Relaxed structures: Nb6Zn7

In Nb6Zn7, one Nb atom in 24 (15-fold site) was replaced by Zr, Ta or W. All runs used one cell of 52 atoms, in which the atoms and the lattice relaxed.

Nb6Zn7 (R-3m), relaxed in HSE03:
{"group": "R-3m", "cell": {"a": 5.066, "c": 27.357}, "sites": [["Nb", "6c", 0, 0, 0.1646], ["Nb", "6c", 0, 0, 0.3507], ["Nb", "6c", 0, 0, 0.4559], ["Zn", "3a", 0, 0, 0], ["Zn", "18h", 0.0055, 0.5027, 0.4089]]}

Zr substituting for Nb (15-fold site) in Nb6Zn7 (R-3m), 1 in 24, relaxed in r2SCAN:
{"group": "R3m", "cell": {"a": 10.111, "c": 27.341}, "sites": [["Nb", "3a", 0, 0, 0.0449], ["Nb", "3a", 0, 0, 0.1492], ["Nb", "3a", 0, 0, 0.3349], ["Nb", "3a", 0, 0, 0.8508], ["Nb", "3a", 0, 0, 0.9555], ["Nb", "9b", 0.0003, 0.5001, 0.6648], ["Nb", "9b", 0.0016, 0.5008, 0.0445], ["Nb", "9b", 0.0016, 0.5008, 0.9554], ["Nb", "9b", 0.1668, 0.3335, 0.1841], ["Nb", "9b", 0.1669, 0.3337, 0.4823], ["Nb", "9b", 0.1684, 0.3367, 0.6685], ["Zn", "3a", 0, 0, 0.4998], ["Zn", "9b", 0.0828, 0.1657, 0.759], ["Zn", "9b", 0.0855, 0.1709, 0.5741], ["Zn", "9b", 0.1641, 0.082, 0.2418], ["Zn", "9b", 0.1671, 0.3341, 0.8335], ["Zn", "9b", 0.1692, 0.0846, 0.4248], ["Zn", "18c", 0.003, 0.2512, 0.0916], ["Zn", "18c", 0.0847, 0.4157, 0.5752], ["Zr", "3a", 0, 0, 0.6653]]}

Zr substituting for Nb (15-fold site) in Nb6Zn7 (R-3m), 1 in 24, relaxed in PBEsol:
{"group": "R3m", "cell": {"a": 10.038, "c": 27.149}, "sites": [["Nb", "3a", 0, 0, 0.0446], ["Nb", "3a", 0, 0, 0.1491], ["Nb", "3a", 0, 0, 0.6652], ["Nb", "3a", 0, 0, 0.8508], ["Nb", "3a", 0, 0, 0.9551], ["Nb", "9b", 0.0001, 0.5001, 0.1491], ["Nb", "9b", 0.0004, 0.5002, 0.8511], ["Nb", "9b", 0.0032, 0.5016, 0.6649], ["Nb", "9b", 0.1669, 0.3337, 0.6684], ["Nb", "9b", 0.1674, 0.3349, 0.3779], ["Nb", "9b", 0.1675, 0.335, 0.2888], ["Zn", "3a", 0, 0, 0.5003], ["Zn", "9b", 0.0008, 0.5004, 0.4998], ["Zn", "9b", 0.082, 0.1641, 0.7581], ["Zn", "9b", 0.0846, 0.1691, 0.5752], ["Zn", "9b", 0.1655, 0.0828, 0.2411], ["Zn", "9b", 0.1707, 0.0854, 0.4258], ["Zn", "18c", 0.0024, 0.251, 0.0914], ["Zn", "18c", 0.0851, 0.4155, 0.5751], ["Zr", "3a", 0, 0, 0.3345]]}

Zr substituting for Nb (15-fold site) in Nb6Zn7 (R-3m), 1 in 24, relaxed in HSE06:
{"group": "R3m", "cell": {"a": 10.143, "c": 27.403}, "sites": [["Nb", "3a", 0, 0, 0.0442], ["Nb", "3a", 0, 0, 0.1492], ["Nb", "3a", 0, 0, 0.6647], ["Nb", "3a", 0, 0, 0.8507], ["Nb", "3a", 0, 0, 0.9555], ["Nb", "9b", 0.0003, 0.5001, 0.1493], ["Nb", "9b", 0.0004, 0.5002, 0.851], ["Nb", "9b", 0.0038, 0.5019, 0.6645], ["Nb", "9b", 0.1667, 0.3334, 0.6688], ["Nb", "9b", 0.1674, 0.3347, 0.2892], ["Nb", "9b", 0.1675, 0.335, 0.3775], ["Zn", "3a", 0, 0, 0.5003], ["Zn", "9b", 0.0009, 0.5004, 0.4998], ["Zn", "9b", 0.0819, 0.1639, 0.7579], ["Zn", "9b", 0.0847, 0.1694, 0.5754], ["Zn", "9b", 0.1656, 0.0828, 0.2412], ["Zn", "9b", 0.1712, 0.0856, 0.4258], ["Zn", "18c", 0.0026, 0.2511, 0.0912], ["Zn", "18c", 0.0853, 0.4154, 0.5753], ["Zr", "3a", 0, 0, 0.3351]]}

Zr substituting for Nb (15-fold site) in Nb6Zn7 (R-3m), 1 in 24, relaxed in HSE03:
{"group": "R3m", "cell": {"a": 10.149, "c": 27.429}, "sites": [["Nb", "3a", 0, 0, 0.0445], ["Nb", "3a", 0, 0, 0.1493], ["Nb", "3a", 0, 0, 0.3352], ["Nb", "3a", 0, 0, 0.8508], ["Nb", "3a", 0, 0, 0.9558], ["Nb", "9b", 0.0002, 0.5001, 0.6646], ["Nb", "9b", 0.0015, 0.5007, 0.0441], ["Nb", "9b", 0.0017, 0.5009, 0.9558], ["Nb", "9b", 0.1668, 0.3336, 0.184], ["Nb", "9b", 0.1669, 0.3338, 0.4823], ["Nb", "9b", 0.1686, 0.3372, 0.6688], ["Zn", "3a", 0, 0, 0.4997], ["Zn", "9b", 0.0828, 0.1656, 0.7588], ["Zn", "9b", 0.0856, 0.1712, 0.5743], ["Zn", "9b", 0.1639, 0.0819, 0.2421], ["Zn", "9b", 0.1671, 0.3342, 0.8336], ["Zn", "9b", 0.1694, 0.0847, 0.4245], ["Zn", "18c", 0.0031, 0.2512, 0.0913], ["Zn", "18c", 0.0848, 0.4156, 0.5755], ["Zr", "3a", 0, 0, 0.6651]]}

Ta substituting for Nb (15-fold site) in Nb6Zn7 (R-3m), 1 in 24, relaxed in r2SCAN:
{"group": "R3m", "cell": {"a": 10.094, "c": 27.276}, "sites": [["Nb", "3a", 0, 0, 0.0445], ["Nb", "3a", 0, 0, 0.1492], ["Nb", "3a", 0, 0, 0.3352], ["Nb", "3a", 0, 0, 0.8507], ["Nb", "3a", 0, 0, 0.9555], ["Nb", "9b", 0, 0.5, 0.1493], ["Nb", "9b", 0.0001, 0.5, 0.3352], ["Nb", "9b", 0.1667, 0.3334, 0.1841], ["Nb", "9b", 0.1668, 0.3336, 0.9981], ["Nb", "9b", 0.167, 0.334, 0.2888], ["Nb", "9b", 0.1671, 0.3343, 0.3778], ["Ta", "3a", 0, 0, 0.6649], ["Zn", "3a", 0, 0, 0.5], ["Zn", "9b", 0, 0.5, 0.5], ["Zn", "9b", 0.0821, 0.1641, 0.7581], ["Zn", "9b", 0.0846, 0.1693, 0.5753], ["Zn", "9b", 0.1641, 0.0821, 0.2419], ["Zn", "9b", 0.1692, 0.0846, 0.4247], ["Zn", "18c", 0.0026, 0.2513, 0.0914], ["Zn", "18c", 0.0846, 0.4154, 0.5753]]}

Ta substituting for Nb (15-fold site) in Nb6Zn7 (R-3m), 1 in 24, relaxed in PBEsol:
{"group": "R3m", "cell": {"a": 10.024, "c": 27.09}, "sites": [["Nb", "3a", 0, 0, 0.0445], ["Nb", "3a", 0, 0, 0.1492], ["Nb", "3a", 0, 0, 0.335], ["Nb", "3a", 0, 0, 0.8507], ["Nb", "3a", 0, 0, 0.9555], ["Nb", "9b", 0, 0.5, 0.1492], ["Nb", "9b", 0.1667, 0.3334, 0.1841], ["Nb", "9b", 0.1668, 0.3335, 0.6684], ["Nb", "9b", 0.1668, 0.3336, 0.9983], ["Nb", "9b", 0.167, 0.334, 0.2888], ["Nb", "9b", 0.1671, 0.3342, 0.3779], ["Ta", "3a", 0, 0, 0.665], ["Zn", "3a", 0, 0, 0.5], ["Zn", "9b", 0.0821, 0.1642, 0.758], ["Zn", "9b", 0.0847, 0.1693, 0.5753], ["Zn", "9b", 0.1642, 0.0821, 0.242], ["Zn", "9b", 0.1667, 0.3333, 0.8333], ["Zn", "9b", 0.1692, 0.0846, 0.4246], ["Zn", "18c", 0.0026, 0.2513, 0.0913], ["Zn", "18c", 0.0846, 0.4154, 0.5753]]}

Ta substituting for Nb (15-fold site) in Nb6Zn7 (R-3m), 1 in 24, relaxed in HSE06:
{"group": "R3m", "cell": {"a": 10.124, "c": 27.335}, "sites": [["Nb", "3a", 0, 0, 0.0441], ["Nb", "3a", 0, 0, 0.1493], ["Nb", "3a", 0, 0, 0.6646], ["Nb", "3a", 0, 0, 0.8507], ["Nb", "3a", 0, 0, 0.9558], ["Nb", "9b", 0, 0.5, 0.8507], ["Nb", "9b", 0.0001, 0.5, 0.1494], ["Nb", "9b", 0.0002, 0.5001, 0.3355], ["Nb", "9b", 0.0006, 0.5003, 0.0442], ["Nb", "9b", 0.001, 0.5005, 0.9559], ["Nb", "9b", 0.1667, 0.3334, 0.9979], ["Ta", "3a", 0, 0, 0.3354], ["Zn", "3a", 0, 0, 0.5001], ["Zn", "9b", 0.0001, 0.5, 0.5], ["Zn", "9b", 0.082, 0.164, 0.7578], ["Zn", "9b", 0.0847, 0.1694, 0.5756], ["Zn", "9b", 0.164, 0.082, 0.242], ["Zn", "9b", 0.1695, 0.0848, 0.4246], ["Zn", "18c", 0.0027, 0.2513, 0.0911], ["Zn", "18c", 0.0847, 0.4153, 0.5755]]}

Ta substituting for Nb (15-fold site) in Nb6Zn7 (R-3m), 1 in 24, relaxed in HSE03:
{"group": "R3m", "cell": {"a": 10.13, "c": 27.364}, "sites": [["Nb", "3a", 0, 0, 0.0441], ["Nb", "3a", 0, 0, 0.1493], ["Nb", "3a", 0, 0, 0.6647], ["Nb", "3a", 0, 0, 0.8507], ["Nb", "3a", 0, 0, 0.9559], ["Nb", "9b", 0, 0.5, 0.8507], ["Nb", "9b", 0, 0.5, 0.1493], ["Nb", "9b", 0.0002, 0.5001, 0.3354], ["Nb", "9b", 0.0006, 0.5003, 0.0442], ["Nb", "9b", 0.001, 0.5005, 0.9559], ["Nb", "9b", 0.1667, 0.3334, 0.9979], ["Ta", "3a", 0, 0, 0.3353], ["Zn", "3a", 0, 0, 0.5001], ["Zn", "9b", 0.0001, 0.5, 0.5], ["Zn", "9b", 0.082, 0.164, 0.7578], ["Zn", "9b", 0.0847, 0.1694, 0.5756], ["Zn", "9b", 0.164, 0.082, 0.242], ["Zn", "9b", 0.1695, 0.0848, 0.4246], ["Zn", "18c", 0.0027, 0.2513, 0.0911], ["Zn", "18c", 0.0847, 0.4153, 0.5755]]}

W substituting for Nb (15-fold site) in Nb6Zn7 (R-3m), 1 in 24, relaxed in r2SCAN:
{"group": "R3m", "cell": {"a": 10.085, "c": 27.226}, "sites": [["Nb", "3a", 0, 0, 0.0445], ["Nb", "3a", 0, 0, 0.1493], ["Nb", "3a", 0, 0, 0.6648], ["Nb", "3a", 0, 0, 0.8509], ["Nb", "3a", 0, 0, 0.9558], ["Nb", "9b", 0.0003, 0.5002, 0.3351], ["Nb", "9b", 0.0008, 0.5004, 0.9554], ["Nb", "9b", 0.0011, 0.5006, 0.0446], ["Nb", "9b", 0.1668, 0.3336, 0.4826], ["Nb", "9b", 0.1668, 0.3336, 0.1839], ["Nb", "9b", 0.1685, 0.3371, 0.9982], ["W", "3a", 0, 0, 0.3356], ["Zn", "3a", 0, 0, 0.4997], ["Zn", "9b", 0.082, 0.1641, 0.7579], ["Zn", "9b", 0.0846, 0.1693, 0.5753], ["Zn", "9b", 0.1633, 0.0816, 0.2424], ["Zn", "9b", 0.1668, 0.3335, 0.8334], ["Zn", "9b", 0.1684, 0.0842, 0.4241], ["Zn", "18c", 0.0026, 0.2513, 0.0913], ["Zn", "18c", 0.0842, 0.4153, 0.5755]]}

W substituting for Nb (15-fold site) in Nb6Zn7 (R-3m), 1 in 24, relaxed in PBEsol:
{"group": "R3m", "cell": {"a": 10.013, "c": 27.047}, "sites": [["Nb", "3a", 0, 0, 0.0442], ["Nb", "3a", 0, 0, 0.1492], ["Nb", "3a", 0, 0, 0.3351], ["Nb", "3a", 0, 0, 0.8507], ["Nb", "3a", 0, 0, 0.9555], ["Nb", "9b", 0.0002, 0.5001, 0.8507], ["Nb", "9b", 0.0003, 0.5001, 0.1494], ["Nb", "9b", 0.0032, 0.5016, 0.335], ["Nb", "9b", 0.1668, 0.3336, 0.9984], ["Nb", "9b", 0.1672, 0.3343, 0.3779], ["Nb", "9b", 0.1672, 0.3345, 0.2887], ["W", "3a", 0, 0, 0.6645], ["Zn", "3a", 0, 0, 0.5002], ["Zn", "9b", 0.0002, 0.5001, 0.4999], ["Zn", "9b", 0.0817, 0.1634, 0.7575], ["Zn", "9b", 0.0842, 0.1685, 0.576], ["Zn", "9b", 0.1641, 0.0821, 0.2422], ["Zn", "9b", 0.1693, 0.0846, 0.4246], ["Zn", "18c", 0.0023, 0.2513, 0.0911], ["Zn", "18c", 0.0846, 0.4153, 0.5755]]}

W substituting for Nb (15-fold site) in Nb6Zn7 (R-3m), 1 in 24, relaxed in HSE06:
{"group": "R3m", "cell": {"a": 10.114, "c": 27.274}, "sites": [["Nb", "3a", 0, 0, 0.044], ["Nb", "3a", 0, 0, 0.1493], ["Nb", "3a", 0, 0, 0.6647], ["Nb", "3a", 0, 0, 0.8509], ["Nb", "3a", 0, 0, 0.9562], ["Nb", "9b", 0.0003, 0.5002, 0.3352], ["Nb", "9b", 0.0005, 0.5003, 0.9558], ["Nb", "9b", 0.0009, 0.5005, 0.0443], ["Nb", "9b", 0.1668, 0.3336, 0.1839], ["Nb", "9b", 0.1668, 0.3336, 0.4826], ["Nb", "9b", 0.1688, 0.3376, 0.9981], ["W", "3a", 0, 0, 0.3357], ["Zn", "3a", 0, 0, 0.4997], ["Zn", "9b", 0.082, 0.1639, 0.7577], ["Zn", "9b", 0.0847, 0.1694, 0.5755], ["Zn", "9b", 0.1632, 0.0816, 0.2426], ["Zn", "9b", 0.1667, 0.3335, 0.8334], ["Zn", "9b", 0.1687, 0.0843, 0.4238], ["Zn", "18c", 0.0027, 0.2514, 0.091], ["Zn", "18c", 0.0843, 0.4152, 0.5757]]}

W substituting for Nb (15-fold site) in Nb6Zn7 (R-3m), 1 in 24, relaxed in HSE03:
{"group": "R3m", "cell": {"a": 10.12, "c": 27.305}, "sites": [["Nb", "3a", 0, 0, 0.0438], ["Nb", "3a", 0, 0, 0.1491], ["Nb", "3a", 0, 0, 0.3353], ["Nb", "3a", 0, 0, 0.8507], ["Nb", "3a", 0, 0, 0.9559], ["Nb", "9b", 0.0003, 0.5001, 0.1494], ["Nb", "9b", 0.0003, 0.5001, 0.8507], ["Nb", "9b", 0.0042, 0.5021, 0.3352], ["Nb", "9b", 0.1668, 0.3337, 0.9981], ["Nb", "9b", 0.167, 0.3339, 0.3775], ["Nb", "9b", 0.1672, 0.3343, 0.2891], ["W", "3a", 0, 0, 0.6643], ["Zn", "3a", 0, 0, 0.5003], ["Zn", "9b", 0.0001, 0.5001, 0.4999], ["Zn", "9b", 0.0816, 0.1632, 0.7574], ["Zn", "9b", 0.0843, 0.1686, 0.5762], ["Zn", "9b", 0.164, 0.082, 0.2423], ["Zn", "9b", 0.1695, 0.0847, 0.4245], ["Zn", "18c", 0.0024, 0.2515, 0.0909], ["Zn", "18c", 0.0847, 0.4153, 0.5757]]}
